Y2Cu2Ga (C2/c)

The starting structure is a calculated one from the Alexandria database (agm005833592).

We optimised the atoms and lattice with plane-wave r2SCAN in our DFT code, keeping the symmetry. We then ran the hybrid HSE06 (our DFT code) on the result. For comparison we relaxed it with PBEsol (our DFT code) and the machine-learned potential MACE-MPA-0.

Computing times, on virtual CPUs of a shared AMD EPYC server
Method | k-points | One run
r2SCAN (our DFT code) | 7×7×4 | 79 s on 1 CPU
r2SCAN (VASP) | 7×7×4 | not given
PBEsol (our DFT code) | 7×7×4 | 49 s on 1 CPU
r2SCAN+rVV10 (our DFT code) | 7×7×4 | 58 s on 1 CPU
HSE06 (our DFT code) | 7×7×4 | 70 s on 8 CPUs
MACE-MPA-0 | n/a | under 1 s on 1 CPU
One run is the wall time to compute the 10-atom cell from scratch, at fixed geometry with those k-points, plus any analysis of its bands, orbitals and charges, which differs between methods.

HSE06 tends to make a metal's bands too wide and its moments too large, so a GGA is often nearer to measurement. The density of states is a broadened average over interpolated bands, and can be 20% or more from the value at the Fermi level itself.

{"space_group": "C2/c (No. 15)", "abc_angstrom": [9.427, 5.476, 7.783], "angles": [90, 103.52, 90], "sites": [["Cu", "8f", 0.1371, 0.3628, 0.4994], ["Ga", "4e", 0, 0.6492, 0.25], ["Y", "8f", 0.1489, 0.1451, 0.1497]]}

At 0 K, PBEsol finds no imaginary vibration at the zone centre.

Property | r2SCAN | HSE06 | PBEsol | MACE-MPA-0
Formation energy (eV/atom) | −0.436 | n/a | −0.412 | −0.409
Volume per atom (Å³) | 19.53 | n/a | 18.98 | 19.97
Bulk modulus (GPa) | n/a | n/a | 86 | 73
Density of states at E_F (states/eV per atom) | 0.56 | 0.39 | 0.76 | n/a
Shear modulus (GPa) | n/a | n/a | 31 | 24
Debye temperature from elasticity (K) | n/a | n/a | 274 | 244
Highest phonon at Γ (cm⁻¹) | n/a | n/a | 210 | 181

It has no band gap in r2SCAN. It has none in HSE06 either.